Relaxed structures: CdHgSSe

One point defect at a time was put into CdHgSSe: S-on-Se antisite; Hg vacancy; Cd interstitial. The perfect cell has 28 atoms. Its lattice was held, and the atoms relaxed.

CdHgSSe (R3m), relaxed in PBE (VASP):
{"group": "R3m", "cell": {"a": 4.313, "c": 21.146}, "sites": [["Cd", "3a", 0, 0, 0.004], ["Hg", "3a", 0, 0, 0.4961], ["S", "3a", 0, 0, 0.3734], ["Se", "3a", 0, 0, 0.8766]]}

A neutral S-on-Se antisite in CdHgSSe (R3m), 28-atom cell, relaxed in PBE (VASP):
{"group": "R3", "cell": {"a": 11.411, "c": 21.146}, "sites": [["Cd", "3a", 0, 0, 0.0007], ["Cd", "9b", 0.0465, 0.238, 0.6622], ["Cd", "9b", 0.1426, 0.7138, 0.9961], ["Hg", "3a", 0, 0, 0.5032], ["Hg", "9b", 0.0462, 0.231, 0.1687], ["Hg", "9b", 0.1457, 0.7169, 0.5048], ["S", "3a", 0, 0, 0.1238], ["S", "3a", 0, 0, 0.6263], ["S", "9b", 0.0472, 0.2368, 0.2921], ["S", "9b", 0.1443, 0.7144, 0.6276], ["Se", "9b", 0.05, 0.2401, 0.7901], ["Se", "9b", 0.1418, 0.715, 0.1237]]}

A neutral Hg vacancy in CdHgSSe (R3m), 28-atom cell, spin-polarized, relaxed in PBE (VASP):
{"group": "R3", "cell": {"a": 11.411, "c": 21.146}, "sites": [["Cd", "3a", 0, 0, 0.8519], ["Cd", "9b", 0.0448, 0.2291, 0.5192], ["Cd", "9b", 0.143, 0.7146, 0.8555], ["Hg", "9b", 0.0638, 0.2501, 0.0257], ["Hg", "9b", 0.1351, 0.7205, 0.3595], ["S", "3a", 0, 0, 0.4804], ["S", "9b", 0.0484, 0.2393, 0.1497], ["S", "9b", 0.1422, 0.7148, 0.4837], ["Se", "3a", 0, 0, 0.9817], ["Se", "9b", 0.052, 0.2405, 0.6489], ["Se", "9b", 0.164, 0.7074, 0.9828]]}

A neutral Cd interstitial in CdHgSSe (R3m), 28-atom cell, relaxed in PBE (VASP):
29
Lattice="-4.313 -4.9802 -7.0488 6.4694 -1.245 -7.0488 2.1565 -6.2252 7.0488" pbc="T T T"
Se 0.101 -4.831 -9.819
Se 2.006 -8.735 -9.659
Se 4.339 -4.966 -9.665
Cd 2.058 -8.832 -6.999
Cd -0.084 -5.023 -7.014
Cd 4.19 -4.973 -7.009
Cd 6.399 -1.306 -7.012
S 4.281 -10.007 -6.355
S 2.066 -6.314 -6.363
S 4.225 -2.5 -6.255
S -2.231 -6.276 -5.933
Hg 4.468 -9.953 -3.797
Hg 2.036 -6.457 -3.806
Hg 6.225 -6.126 -3.809
Hg -0.191 -10.014 -3.687
Cd 0.003 -2.575 -3.67
Hg 4.282 -2.42 -3.675
Hg -2.226 -6.271 -3.378
Se 2.131 -3.995 -2.775
Se 4.229 -7.52 -2.702
Se -0.052 -7.596 -2.605
Hg 2.086 -1.274 -1.737
Cd 4.23 -7.521 -0.029
Cd 2.079 -3.771 0.027
Cd -0.003 -7.514 0.053
S -0.106 -4.997 0.687
S 2.118 -8.776 0.823
S 4.204 -5.054 0.787
Se 1.831 -6.219 4.274
